Relaxed structures from a DFT study of interstitial Cr in Al2O3 (R-3c)

They can include metastable forms and reference structures, such as a clean host or a free molecule. Learned potentials proposed many of the starting structures, and made any amorphous part.

A periodic cell (Al32CrO48, charge +4, atomic moments summing to 1.8 μB), relaxed in r2SCAN:
81
Lattice="-4.7595 -8.2436 0 -9.5189 0 0 -4.7595 -2.7479 -8.6638" pbc="T T T"
Al -9.525 -8.269 -8.438
Al -11.935 -4.118 -8.437
Al -7.137 -4.106 -8.435
Al -14.287 -8.244 -8.229
O -8.755 -6.763 -7.662
O -11.02 -5.541 -7.664
O -8.826 -4.196 -7.653
O -8.601 -9.613 -7.574
O -13.562 -4.241 -7.574
O -6.431 -2.635 -7.576
O -13.338 -9.605 -7.537
O -15.94 -8.393 -7.537
O -11.152 -8.337 -7.549
O -13.593 -6.739 -7.533
O -6.266 -5.481 -7.545
O -11.177 -2.674 -7.548
Al -11.951 -6.877 -6.778
Al -7.128 -6.91 -6.785
Al -9.511 -2.713 -6.777
Al -4.773 -2.748 -6.764
Al -9.544 -5.508 -6.662
Al -16.68 -9.621 -6.254
Al -11.902 -9.628 -6.254
Al -14.29 -5.483 -6.251
O -15.021 -9.765 -5.407
O -10.278 -9.762 -5.411
O -12.62 -8.123 -5.413
O -7.884 -8.082 -5.389
O -15.244 -6.852 -5.41
O -10.331 -6.829 -5.418
O -12.599 -5.625 -5.391
O -8.016 -5.514 -5.405
O -10.271 -4.159 -5.408
O -5.469 -4.013 -5.406
O -8.108 -2.775 -5.39
O -12.85 -2.715 -5.411
Al -9.525 -8.357 -4.599
Al -14.292 -8.247 -4.575
Al -12.02 -4.069 -4.598
Al -7.058 -4.051 -4.58
Cr -9.53 -5.497 -4.331
Al -12.004 -6.943 -4.079
Al -7.042 -6.925 -4.06
Al -4.77 -2.747 -4.083
Al -9.537 -2.638 -4.059
O -10.954 -8.219 -3.268
O -13.592 -6.982 -3.252
O -11.044 -5.48 -3.253
O -6.464 -5.37 -3.268
O -11.178 -2.913 -3.269
O -4.041 -1.23 -3.251
O -6.211 -8.279 -3.247
O -8.791 -6.834 -3.25
O -8.731 -4.167 -3.24
O -3.818 -4.142 -3.249
O -6.442 -2.871 -3.245
O -8.785 -1.232 -3.247
Al -4.772 -5.512 -2.408
Al -7.16 -1.366 -2.404
Al -2.381 -1.374 -2.405
Al -9.518 -5.487 -1.994
Al -9.55 -8.282 -1.881
Al -14.289 -8.246 -1.893
Al -11.934 -4.086 -1.874
Al -7.11 -4.117 -1.88
O -12.631 -8.36 -1.082
O -7.884 -8.321 -1.11
O -5.5 -6.754 -1.084
O -12.796 -5.514 -1.113
O -5.469 -4.257 -1.125
O -7.911 -2.657 -1.109
O -3.121 -2.602 -1.121
O -10.461 -1.382 -1.084
O -5.724 -1.389 -1.121
O -10.237 -6.8 -1.005
O -8.041 -5.454 -0.994
O -10.308 -4.231 -0.996
Al -4.774 -2.751 -0.43
Al -11.925 -6.888 -0.223
Al -7.128 -6.877 -0.221
Al -9.538 -2.726 -0.219

A periodic cell (Al32CrO48, charge +2, atomic moments summing to 1.8 μB), relaxed in r2SCAN:
81
Lattice="-4.7595 -8.2436 0 -9.5189 0 0 -4.7595 -2.7479 -8.6638" pbc="T T T"
Al -9.519 -8.258 -8.434
Al -11.91 -4.117 -8.434
Al -7.128 -4.117 -8.433
Al -14.278 -8.246 -8.289
O -13.342 -9.616 -7.556
O -8.596 -9.615 -7.581
O -15.932 -8.37 -7.556
O -11.159 -8.349 -7.569
O -8.764 -6.758 -7.63
O -13.561 -6.749 -7.557
O -10.992 -5.522 -7.63
O -6.229 -5.491 -7.568
O -13.547 -4.238 -7.58
O -8.805 -4.214 -7.628
O -11.168 -2.651 -7.569
O -6.415 -2.638 -7.58
Al -11.921 -6.879 -6.751
Al -4.759 -2.75 -6.755
Al -7.124 -6.885 -6.749
Al -9.514 -2.73 -6.749
Al -9.525 -5.5 -6.55
Al -16.665 -9.618 -6.256
Al -11.895 -9.627 -6.254
Al -14.274 -5.492 -6.255
O -10.258 -9.753 -5.416
O -15.008 -9.734 -5.414
O -12.625 -8.136 -5.414
O -7.869 -8.117 -5.41
O -15.199 -6.87 -5.414
O -10.408 -6.895 -5.42
O -12.611 -5.618 -5.41
O -7.857 -5.573 -5.415
O -10.286 -4.027 -5.419
O -5.463 -4.012 -5.416
O -8.075 -2.761 -5.409
O -12.833 -2.728 -5.417
Al -9.508 -8.326 -4.58
Al -14.278 -8.245 -4.572
Al -11.974 -4.092 -4.58
Al -7.072 -4.075 -4.58
Cr -9.517 -5.497 -4.33
Al -11.966 -6.92 -4.083
Al -7.062 -6.902 -4.084
Al -9.527 -2.667 -4.082
Al -4.759 -2.749 -4.092
O -10.962 -8.233 -3.254
O -6.426 -5.377 -3.252
O -11.167 -2.878 -3.254
O -6.203 -8.266 -3.246
O -13.574 -6.983 -3.246
O -8.751 -6.971 -3.246
O -11.178 -5.423 -3.247
O -8.627 -4.097 -3.244
O -3.837 -4.125 -3.25
O -6.411 -2.858 -3.249
O -4.029 -1.262 -3.249
O -8.778 -1.24 -3.247
Al -4.763 -5.502 -2.407
Al -7.141 -1.368 -2.408
Al -2.372 -1.377 -2.408
Al -9.519 -5.495 -2.111
Al -9.522 -8.265 -1.914
Al -14.278 -8.245 -1.907
Al -11.915 -4.108 -1.914
Al -7.118 -4.116 -1.913
O -12.622 -8.357 -1.082
O -7.869 -8.344 -1.094
O -5.491 -6.757 -1.083
O -12.808 -5.503 -1.095
O -5.477 -4.245 -1.107
O -7.879 -2.646 -1.095
O -3.105 -2.624 -1.107
O -10.443 -1.38 -1.083
O -5.695 -1.379 -1.107
O -10.234 -6.782 -1.034
O -8.048 -5.474 -1.034
O -10.275 -4.236 -1.034
Al -4.759 -2.749 -0.373
Al -11.91 -6.878 -0.229
Al -7.127 -6.878 -0.23
Al -9.519 -2.736 -0.229

A periodic cell (Al32CrO48), relaxed in r2SCAN:
81
Lattice="-4.7595 -8.2436 0 -9.5189 0 0 -4.7595 -2.7479 -8.6638" pbc="T T T"
Al -9.523 -8.252 -8.428
Al -11.902 -4.115 -8.428
Al -7.13 -4.125 -8.428
Al -14.278 -8.245 -8.333
O -13.354 -9.623 -7.573
O -8.601 -9.618 -7.582
O -15.933 -8.357 -7.574
O -11.174 -8.364 -7.59
O -13.548 -6.754 -7.574
O -8.776 -6.757 -7.607
O -10.984 -5.51 -7.608
O -6.208 -5.498 -7.588
O -13.545 -4.232 -7.582
O -8.798 -4.224 -7.607
O -11.174 -2.628 -7.589
O -6.41 -2.642 -7.582
Al -11.911 -6.888 -6.73
Al -7.12 -6.875 -6.729
Al -9.526 -2.733 -6.729
Al -4.759 -2.75 -6.737
Al -9.522 -5.498 -6.46
Al -16.662 -9.62 -6.25
Al -11.895 -9.622 -6.25
Al -14.278 -5.493 -6.25
O -10.5 -6.987 -5.451
O -15.011 -9.701 -5.419
O -10.251 -9.746 -5.417
O -12.653 -8.155 -5.419
O -7.865 -8.134 -5.425
O -15.169 -6.884 -5.419
O -12.628 -5.615 -5.425
O -7.734 -5.606 -5.446
O -5.475 -4.007 -5.416
O -10.322 -3.902 -5.449
O -12.831 -2.74 -5.417
O -8.064 -2.747 -5.424
Al -9.507 -8.271 -4.575
Al -14.278 -8.246 -4.566
Al -11.929 -4.12 -4.574
Al -7.122 -4.101 -4.574
Cr -9.517 -5.497 -4.329
Al -11.915 -6.893 -4.088
Al -7.108 -6.874 -4.088
Al -9.529 -2.724 -4.088
Al -4.759 -2.748 -4.097
O -6.205 -8.256 -3.246
O -10.974 -8.247 -3.24
O -8.715 -7.097 -3.216
O -13.562 -6.987 -3.247
O -11.305 -5.389 -3.217
O -6.409 -5.38 -3.239
O -3.869 -4.11 -3.244
O -8.534 -4.004 -3.214
O -11.172 -2.861 -3.239
O -6.383 -2.839 -3.244
O -4.026 -1.296 -3.244
O -8.786 -1.248 -3.246
Al -4.76 -5.502 -2.414
Al -7.141 -1.373 -2.413
Al -2.376 -1.375 -2.413
Al -9.517 -5.496 -2.201
Al -9.51 -8.262 -1.935
Al -14.279 -8.244 -1.926
Al -11.918 -4.12 -1.935
Al -7.126 -4.106 -1.934
O -12.628 -8.353 -1.082
O -7.864 -8.367 -1.073
O -10.24 -6.771 -1.056
O -5.493 -6.763 -1.081
O -12.83 -5.497 -1.075
O -8.054 -5.484 -1.055
O -10.262 -4.237 -1.056
O -5.49 -4.24 -1.089
O -7.863 -2.63 -1.073
O -3.104 -2.638 -1.089
O -10.436 -1.377 -1.081
O -5.683 -1.371 -1.09
Al -4.76 -2.749 -0.328
Al -11.908 -6.87 -0.235
Al -7.136 -6.88 -0.235
Al -9.514 -2.742 -0.235

A periodic cell (Al32CrO48, charge +6), relaxed in r2SCAN:
81
Lattice="-4.7595 -8.2436 0 -9.5189 0 0 -4.7595 -2.7479 -8.6638" pbc="T T T"
Al -9.51 -8.274 -8.436
Al -11.926 -4.116 -8.436
Al -7.115 -4.101 -8.437
Al -14.278 -8.243 -8.211
O -8.732 -6.764 -7.659
O -11.01 -5.543 -7.657
O -8.81 -4.181 -7.656
O -8.586 -9.611 -7.573
O -13.547 -4.245 -7.575
O -6.421 -2.63 -7.574
O -13.314 -9.592 -7.543
O -15.927 -8.404 -7.54
O -11.133 -8.326 -7.544
O -13.593 -6.733 -7.542
O -6.26 -5.478 -7.545
O -11.162 -2.682 -7.545
Al -11.965 -6.88 -6.807
Al -7.098 -6.921 -6.806
Al -9.492 -2.686 -6.807
Al -4.758 -2.748 -6.774
Al -9.517 -5.497 -6.696
Al -16.671 -9.626 -6.261
Al -11.885 -9.624 -6.262
Al -14.279 -5.48 -6.261
O -15.009 -9.771 -5.418
O -10.274 -9.771 -5.411
O -12.592 -8.115 -5.415
O -7.879 -8.061 -5.38
O -15.235 -6.846 -5.417
O -10.249 -6.782 -5.39
O -12.559 -5.635 -5.385
O -8.04 -5.491 -5.393
O -10.265 -4.222 -5.389
O -5.437 -4.014 -5.408
O -8.118 -2.795 -5.384
O -12.841 -2.705 -5.41
Al -9.506 -8.397 -4.6
Al -14.279 -8.245 -4.585
Al -12.036 -4.06 -4.601
Al -7.013 -4.035 -4.602
Cr -9.517 -5.497 -4.332
Al -12.022 -6.958 -4.06
Al -7 -6.936 -4.061
Al -4.758 -2.75 -4.078
Al -9.531 -2.597 -4.063
O -6.196 -8.29 -3.253
O -10.919 -8.2 -3.278
O -13.599 -6.981 -3.255
O -8.772 -6.771 -3.274
O -10.997 -5.503 -3.27
O -6.479 -5.36 -3.279
O -8.787 -4.212 -3.274
O -11.158 -2.933 -3.282
O -8.763 -1.223 -3.252
O -3.802 -4.148 -3.246
O -6.445 -2.879 -3.247
O -4.028 -1.224 -3.245
Al -4.759 -5.515 -2.403
Al -7.153 -1.371 -2.4
Al -2.366 -1.369 -2.401
Al -9.521 -5.499 -1.967
Al -9.545 -8.309 -1.856
Al -14.279 -8.246 -1.889
Al -11.94 -4.074 -1.857
Al -7.073 -4.116 -1.856
O -12.617 -8.364 -1.089
O -7.876 -8.313 -1.118
O -5.49 -6.75 -1.088
O -12.778 -5.517 -1.119
O -5.444 -4.262 -1.121
O -7.905 -2.67 -1.12
O -3.11 -2.591 -1.123
O -10.451 -1.384 -1.091
O -5.723 -1.403 -1.12
O -10.228 -6.815 -1.006
O -8.028 -5.452 -1.006
O -10.306 -4.231 -1.005
Al -4.76 -2.753 -0.453
Al -11.922 -6.893 -0.226
Al -7.111 -6.88 -0.227
Al -9.527 -2.721 -0.227

A periodic cell (Al32CrO48, charge +6, atomic moments summing to 1.8 μB), relaxed in r2SCAN:
81
Lattice="-4.7595 -8.2436 0 -9.5189 0 0 -4.7595 -2.7479 -8.6638" pbc="T T T"
Al -9.51 -8.274 -8.437
Al -11.924 -4.124 -8.43
Al -7.141 -4.102 -8.441
Al -14.29 -8.242 -8.224
O -8.745 -6.763 -7.668
O -11.012 -5.549 -7.66
O -8.825 -4.187 -7.659
O -8.594 -9.615 -7.573
O -11.14 -8.327 -7.555
O -13.559 -4.238 -7.582
O -6.425 -2.63 -7.566
O -13.325 -9.595 -7.538
O -15.937 -8.4 -7.533
O -13.593 -6.732 -7.53
O -6.267 -5.473 -7.543
O -11.176 -2.681 -7.545
Al -11.959 -6.872 -6.783
Al -7.122 -6.918 -6.792
Al -9.507 -2.699 -6.798
Al -4.764 -2.744 -6.759
Al -9.523 -5.503 -6.674
Al -16.677 -9.624 -6.249
Al -11.913 -9.636 -6.243
Al -14.291 -5.488 -6.244
O -15.017 -9.771 -5.413
O -10.288 -9.763 -5.414
O -12.607 -8.119 -5.409
O -7.891 -8.075 -5.387
O -15.247 -6.852 -5.412
O -10.289 -6.798 -5.399
O -12.586 -5.63 -5.389
O -8.029 -5.507 -5.4
O -10.278 -4.203 -5.395
O -5.46 -4.013 -5.405
O -8.126 -2.791 -5.388
O -12.854 -2.711 -5.406
Al -9.521 -8.379 -4.594
Al -14.295 -8.244 -4.587
Al -12.032 -4.065 -4.593
Al -7.047 -4.047 -4.595
Cr -9.53 -5.496 -4.329
Al -12.015 -6.947 -4.063
Al -7.029 -6.93 -4.064
Al -4.767 -2.75 -4.072
Al -9.541 -2.615 -4.063
O -6.208 -8.284 -3.252
O -10.936 -8.203 -3.27
O -13.602 -6.981 -3.253
O -8.784 -6.792 -3.263
O -11.033 -5.487 -3.258
O -6.476 -5.364 -3.269
O -8.773 -4.196 -3.259
O -11.171 -2.92 -3.271
O -3.815 -4.143 -3.246
O -6.455 -2.875 -3.249
O -8.775 -1.231 -3.243
O -4.045 -1.224 -3.245
Al -4.771 -5.506 -2.414
Al -7.149 -1.358 -2.415
Al -2.384 -1.37 -2.409
Al -9.539 -5.494 -1.984
Al -14.298 -8.251 -1.899
Al -9.554 -8.296 -1.86
Al -11.94 -4.078 -1.866
Al -7.103 -4.123 -1.875
O -12.637 -8.365 -1.091
O -7.885 -8.314 -1.113
O -5.503 -6.756 -1.076
O -12.795 -5.522 -1.116
O -5.468 -4.263 -1.128
O -7.922 -2.668 -1.103
O -3.124 -2.595 -1.125
O -10.468 -1.38 -1.085
O -5.737 -1.4 -1.121
O -10.237 -6.808 -0.999
O -8.05 -5.446 -0.998
O -10.317 -4.232 -0.991
Al -4.772 -2.753 -0.435
Al -11.921 -6.892 -0.217
Al -7.138 -6.871 -0.228
Al -9.553 -2.721 -0.221

A periodic cell (Al32CrO48, charge +1, atomic moments summing to 0.9 μB), relaxed in r2SCAN:
81
Lattice="-4.7595 -8.2436 0 -9.5189 0 0 -4.7595 -2.7479 -8.6638" pbc="T T T"
Al -9.522 -8.256 -8.432
Al -11.905 -4.116 -8.431
Al -7.126 -4.121 -8.433
Al -14.277 -8.243 -8.306
O -13.348 -9.619 -7.563
O -8.599 -9.617 -7.581
O -15.934 -8.361 -7.561
O -11.165 -8.356 -7.579
O -8.77 -6.755 -7.624
O -13.55 -6.749 -7.562
O -10.981 -5.514 -7.619
O -6.215 -5.496 -7.58
O -13.544 -4.234 -7.58
O -8.799 -4.215 -7.622
O -11.174 -2.639 -7.579
O -6.412 -2.64 -7.582
Al -11.907 -6.881 -6.737
Al -7.123 -6.876 -6.737
Al -9.523 -2.731 -6.741
Al -4.76 -2.75 -6.745
Al -9.509 -5.49 -6.511
Al -16.664 -9.619 -6.252
Al -11.896 -9.623 -6.254
Al -14.273 -5.492 -6.251
O -15.008 -9.718 -5.415
O -10.257 -9.749 -5.414
O -12.635 -8.143 -5.414
O -7.869 -8.128 -5.416
O -15.183 -6.877 -5.416
O -10.453 -6.938 -5.436
O -12.615 -5.614 -5.415
O -7.795 -5.592 -5.441
O -10.303 -3.966 -5.438
O -5.472 -4.01 -5.416
O -8.073 -2.753 -5.419
O -12.833 -2.734 -5.415
Al -9.51 -8.304 -4.574
Al -14.275 -8.243 -4.569
Al -11.949 -4.101 -4.573
Al -7.103 -4.089 -4.583
Cr -9.518 -5.497 -4.331
Al -11.934 -6.906 -4.08
Al -7.088 -6.893 -4.09
Al -4.762 -2.752 -4.094
Al -9.527 -2.691 -4.088
O -6.204 -8.26 -3.248
O -10.964 -8.242 -3.244
O -13.565 -6.984 -3.247
O -8.734 -7.029 -3.226
O -11.242 -5.402 -3.222
O -6.422 -5.38 -3.248
O -8.583 -4.056 -3.228
O -3.854 -4.118 -3.247
O -11.168 -2.867 -3.247
O -6.402 -2.851 -3.249
O -4.029 -1.278 -3.247
O -8.78 -1.245 -3.249
Al -4.765 -5.503 -2.412
Al -7.142 -1.372 -2.409
Al -2.373 -1.376 -2.412
Al -9.529 -5.505 -2.152
Al -9.513 -8.263 -1.923
Al -14.278 -8.245 -1.918
Al -11.914 -4.119 -1.926
Al -7.13 -4.113 -1.926
O -12.625 -8.355 -1.081
O -7.864 -8.356 -1.084
O -5.494 -6.761 -1.083
O -12.822 -5.499 -1.083
O -5.487 -4.245 -1.101
O -7.872 -2.638 -1.084
O -3.103 -2.633 -1.102
O -10.438 -1.378 -1.082
O -5.689 -1.375 -1.1
O -10.238 -6.78 -1.041
O -8.056 -5.481 -1.044
O -10.268 -4.239 -1.04
Al -4.761 -2.752 -0.357
Al -11.911 -6.873 -0.23
Al -7.132 -6.879 -0.232
Al -9.515 -2.739 -0.231

A periodic cell (Al32CrO48, charge +1, atomic moments summing to 2.6 μB), relaxed in r2SCAN:
81
Lattice="-4.7595 -8.2436 0 -9.5189 0 0 -4.7595 -2.7479 -8.6638" pbc="T T T"
Al -9.524 -8.259 -8.428
Al -11.899 -4.118 -8.427
Al -7.122 -4.119 -8.436
Al -14.269 -8.241 -8.308
O -13.345 -9.617 -7.562
O -8.598 -9.619 -7.575
O -15.925 -8.367 -7.566
O -11.165 -8.354 -7.574
O -13.536 -6.751 -7.564
O -8.761 -6.76 -7.628
O -10.97 -5.512 -7.609
O -6.191 -5.496 -7.606
O -13.534 -4.233 -7.582
O -8.795 -4.208 -7.624
O -11.17 -2.642 -7.574
O -6.41 -2.639 -7.583
Al -7.099 -6.873 -6.758
Al -11.899 -6.876 -6.727
Al -4.754 -2.753 -6.747
Al -9.52 -2.732 -6.738
Al -9.472 -5.497 -6.516
Al -16.662 -9.619 -6.251
Al -11.894 -9.622 -6.255
Al -14.263 -5.494 -6.258
O -7.695 -5.582 -5.512
O -15.005 -9.722 -5.416
O -10.255 -9.748 -5.416
O -12.629 -8.144 -5.406
O -7.863 -8.123 -5.423
O -15.156 -6.894 -5.426
O -10.452 -6.935 -5.412
O -12.615 -5.614 -5.406
O -10.304 -3.97 -5.407
O -5.451 -4.005 -5.425
O -8.069 -2.755 -5.422
O -12.828 -2.729 -5.408
Al -14.271 -8.251 -4.568
Al -9.505 -8.31 -4.577
Al -7.077 -4.09 -4.602
Al -11.971 -4.101 -4.549
Cr -9.519 -5.497 -4.331
Al -11.961 -6.904 -4.061
Al -7.066 -6.894 -4.114
Al -9.532 -2.685 -4.086
Al -4.766 -2.744 -4.095
O -6.209 -8.266 -3.255
O -8.733 -7.025 -3.256
O -6.423 -5.381 -3.257
O -8.585 -4.06 -3.251
O -6.408 -2.85 -3.257
O -10.968 -8.24 -3.241
O -13.586 -6.99 -3.238
O -11.343 -5.412 -3.151
O -3.881 -4.101 -3.237
O -11.174 -2.872 -3.241
O -4.032 -1.273 -3.247
O -8.782 -1.246 -3.247
Al -4.774 -5.5 -2.405
Al -7.143 -1.372 -2.408
Al -2.375 -1.376 -2.412
Al -9.566 -5.498 -2.147
Al -9.517 -8.262 -1.925
Al -14.283 -8.242 -1.916
Al -11.938 -4.121 -1.905
Al -7.138 -4.118 -1.936
O -12.628 -8.356 -1.081
O -7.868 -8.353 -1.089
O -5.503 -6.761 -1.081
O -12.846 -5.499 -1.058
O -8.068 -5.483 -1.054
O -5.501 -4.244 -1.099
O -7.872 -2.641 -1.089
O -3.112 -2.627 -1.097
O -10.439 -1.375 -1.088
O -5.692 -1.377 -1.101
O -10.242 -6.787 -1.039
O -10.276 -4.235 -1.035
Al -4.768 -2.754 -0.355
Al -11.915 -6.876 -0.227
Al -7.138 -6.877 -0.236
Al -9.513 -2.736 -0.235

A periodic cell (Al32CrO48, charge +3, atomic moments summing to 2.7 μB), relaxed in r2SCAN:
81
Lattice="-4.7595 -8.2436 0 -9.5189 0 0 -4.7595 -2.7479 -8.6638" pbc="T T T"
Al -9.528 -8.264 -8.438
Al -11.929 -4.117 -8.438
Al -7.136 -4.111 -8.439
Al -14.29 -8.244 -8.239
O -8.761 -6.761 -7.659
O -11.012 -5.533 -7.659
O -8.82 -4.196 -7.659
O -8.606 -9.614 -7.575
O -11.158 -8.342 -7.554
O -6.252 -5.484 -7.555
O -13.558 -4.24 -7.575
O -11.182 -2.663 -7.555
O -6.429 -2.637 -7.575
O -13.346 -9.611 -7.536
O -15.946 -8.38 -7.535
O -13.581 -6.743 -7.535
Al -11.936 -6.875 -6.76
Al -7.136 -6.891 -6.76
Al -9.521 -2.726 -6.76
Al -4.772 -2.75 -6.759
Al -9.531 -5.496 -6.641
Al -16.68 -9.619 -6.25
Al -11.906 -9.627 -6.25
Al -14.286 -5.488 -6.249
O -15.019 -9.753 -5.407
O -10.275 -9.757 -5.411
O -12.622 -8.125 -5.406
O -7.886 -8.101 -5.393
O -15.23 -6.86 -5.406
O -10.358 -6.841 -5.431
O -12.609 -5.622 -5.393
O -7.953 -5.544 -5.431
O -10.281 -4.111 -5.431
O -5.471 -4.013 -5.411
O -8.099 -2.77 -5.393
O -12.847 -2.723 -5.412
Al -9.527 -8.34 -4.591
Al -14.291 -8.245 -4.571
Al -11.996 -4.08 -4.591
Al -7.071 -4.071 -4.591
Cr -9.53 -5.497 -4.329
Al -11.99 -6.923 -4.068
Al -7.066 -6.914 -4.067
Al -9.535 -2.654 -4.067
Al -4.771 -2.749 -4.087
O -10.963 -8.225 -3.265
O -6.453 -5.372 -3.265
O -3.831 -4.135 -3.252
O -11.176 -2.894 -3.265
O -6.44 -2.87 -3.252
O -4.043 -1.241 -3.251
O -6.215 -8.271 -3.246
O -13.591 -6.982 -3.247
O -8.781 -6.884 -3.227
O -11.108 -5.451 -3.228
O -8.703 -4.154 -3.227
O -8.787 -1.237 -3.246
Al -4.776 -5.506 -2.409
Al -7.156 -1.368 -2.408
Al -2.382 -1.376 -2.409
Al -9.53 -5.498 -2.018
Al -9.541 -8.268 -1.898
Al -14.291 -8.245 -1.899
Al -11.925 -4.104 -1.898
Al -7.126 -4.12 -1.898
O -12.633 -8.358 -1.082
O -7.88 -8.331 -1.103
O -5.504 -6.755 -1.083
O -12.81 -5.511 -1.103
O -5.481 -4.252 -1.123
O -7.904 -2.653 -1.104
O -3.116 -2.615 -1.123
O -10.456 -1.381 -1.083
O -5.717 -1.384 -1.123
O -10.242 -6.798 -0.999
O -8.049 -5.462 -0.999
O -10.301 -4.234 -0.999
Al -4.772 -2.75 -0.419
Al -11.927 -6.884 -0.219
Al -7.134 -6.878 -0.22
Al -9.534 -2.73 -0.22

A periodic cell (Al32CrO48, charge +5, atomic moments summing to 0.9 μB), relaxed in r2SCAN:
81
Lattice="-4.7595 -8.2436 0 -9.5189 0 0 -4.7595 -2.7479 -8.6638" pbc="T T T"
Al -9.521 -8.272 -8.436
Al -11.937 -4.12 -8.434
Al -7.134 -4.102 -8.435
Al -14.291 -8.244 -8.221
O -8.747 -6.764 -7.663
O -11.017 -5.544 -7.659
O -8.826 -4.188 -7.659
O -8.6 -9.615 -7.572
O -13.561 -4.244 -7.573
O -6.432 -2.632 -7.573
O -13.33 -9.597 -7.537
O -15.941 -8.402 -7.535
O -11.146 -8.33 -7.545
O -13.6 -6.737 -7.536
O -6.27 -5.479 -7.544
O -11.176 -2.682 -7.545
Al -11.966 -6.877 -6.797
Al -7.119 -6.917 -6.797
Al -9.506 -2.7 -6.799
Al -4.772 -2.75 -6.767
Al -9.528 -5.502 -6.676
Al -16.683 -9.628 -6.258
Al -11.898 -9.626 -6.258
Al -14.29 -5.481 -6.256
O -15.02 -9.77 -5.414
O -10.281 -9.765 -5.407
O -12.608 -8.118 -5.411
O -7.888 -8.075 -5.385
O -15.244 -6.851 -5.413
O -10.285 -6.798 -5.398
O -12.585 -5.633 -5.388
O -8.028 -5.505 -5.402
O -10.278 -4.2 -5.396
O -5.461 -4.014 -5.405
O -8.122 -2.787 -5.388
O -12.851 -2.713 -5.405
Al -9.519 -8.378 -4.593
Al -14.291 -8.245 -4.581
Al -12.033 -4.069 -4.592
Al -7.044 -4.047 -4.591
Cr -9.53 -5.497 -4.331
Al -12.017 -6.947 -4.067
Al -7.028 -6.926 -4.067
Al -4.771 -2.75 -4.078
Al -9.542 -2.616 -4.065
O -6.211 -8.281 -3.253
O -10.939 -8.208 -3.27
O -13.601 -6.981 -3.254
O -8.784 -6.794 -3.262
O -11.032 -5.489 -3.257
O -6.477 -5.361 -3.27
O -8.777 -4.198 -3.26
O -11.174 -2.92 -3.273
O -8.781 -1.23 -3.251
O -3.818 -4.143 -3.245
O -6.455 -2.876 -3.247
O -4.042 -1.224 -3.245
Al -4.772 -5.513 -2.403
Al -7.164 -1.369 -2.4
Al -2.379 -1.367 -2.4
Al -9.534 -5.493 -1.98
Al -9.555 -8.295 -1.859
Al -14.29 -8.245 -1.891
Al -11.944 -4.078 -1.861
Al -7.097 -4.117 -1.861
O -12.63 -8.363 -1.085
O -7.885 -8.313 -1.113
O -5.501 -6.751 -1.086
O -12.793 -5.516 -1.114
O -5.462 -4.259 -1.122
O -7.916 -2.665 -1.113
O -3.121 -2.593 -1.123
O -10.462 -1.379 -1.085
O -5.732 -1.398 -1.121
O -10.236 -6.807 -0.998
O -8.044 -5.451 -0.999
O -10.316 -4.231 -0.995
Al -4.771 -2.751 -0.438
Al -11.929 -6.893 -0.223
Al -7.125 -6.875 -0.224
Al -9.541 -2.723 -0.222

A periodic cell (Al32CrO48, charge +3, atomic moments summing to 2.7 μB), relaxed in r2SCAN:
81
Lattice="-4.7595 -8.2436 0 -9.5189 0 0 -4.7595 -2.7479 -8.6638" pbc="T T T"
Al -14.293 -8.227 -8.403
Al -9.506 -8.218 -8.402
Al -7.132 -4.124 -8.403
Al -11.896 -4.109 -8.187
O -13.376 -9.64 -7.625
O -11.189 -8.306 -7.625
O -6.367 -2.622 -7.626
O -8.628 -9.583 -7.504
O -15.924 -8.344 -7.54
O -13.55 -6.781 -7.505
O -8.793 -6.742 -7.539
O -10.948 -5.475 -7.49
O -6.214 -5.478 -7.537
O -13.554 -4.248 -7.491
O -8.754 -4.201 -7.505
O -11.189 -2.602 -7.493
Al -7.137 -6.857 -6.719
Al -11.882 -6.84 -6.717
Al -4.748 -2.756 -6.721
Al -9.542 -2.73 -6.721
Al -11.899 -9.606 -6.598
Al -16.657 -9.593 -6.21
Al -14.284 -5.486 -6.207
Al -9.51 -5.486 -6.207
O -14.985 -9.726 -5.367
O -10.375 -9.654 -5.363
O -12.613 -8.259 -5.363
O -7.842 -8.117 -5.375
O -10.458 -6.87 -5.363
O -15.21 -6.836 -5.373
O -12.624 -5.621 -5.368
O -7.876 -5.613 -5.374
O -10.221 -3.981 -5.369
O -5.489 -3.971 -5.365
O -12.844 -2.719 -5.368
O -7.94 -2.65 -5.367
Al -14.35 -8.196 -4.558
Al -9.446 -8.181 -4.562
Al -7.131 -4.186 -4.559
Al -11.896 -4.106 -4.536
Al -11.895 -9.6 -4.298
Al -7.136 -6.854 -4.051
Al -11.898 -6.761 -4.037
Al -9.596 -2.778 -4.038
Al -4.677 -2.78 -4.038
O -11.062 -8.274 -3.263
O -6.403 -2.747 -3.264
O -8.709 -1.297 -3.264
O -6.197 -8.242 -3.218
O -13.537 -6.999 -3.226
O -8.808 -6.976 -3.22
O -11.154 -5.343 -3.212
O -6.407 -5.346 -3.217
O -8.572 -4.081 -3.227
O -3.82 -4.132 -3.212
O -11.196 -2.843 -3.212
O -4.064 -1.239 -3.227
Al -9.523 -5.473 -2.377
Al -4.745 -5.482 -2.375
Al -2.384 -1.369 -2.376
Cr -7.14 -1.362 -2.004
Al -14.3 -8.208 -1.872
Al -9.492 -8.221 -1.874
Al -11.896 -4.108 -1.865
Al -7.145 -4.138 -1.872
O -7.846 -8.36 -1.09
O -10.279 -6.762 -1.074
O -5.486 -6.716 -1.089
O -8.086 -5.493 -1.091
O -5.486 -4.186 -1.073
O -10.41 -1.378 -1.073
O -12.824 -5.483 -1.044
O -10.241 -4.225 -1.043
O -3.107 -2.617 -1.044
O -12.705 -8.317 -0.913
O -7.851 -2.704 -0.913
O -5.621 -1.307 -0.912
Al -7.141 -6.857 -0.387
Al -11.899 -6.823 -0.171
Al -9.546 -2.754 -0.167
Al -4.728 -2.751 -0.171
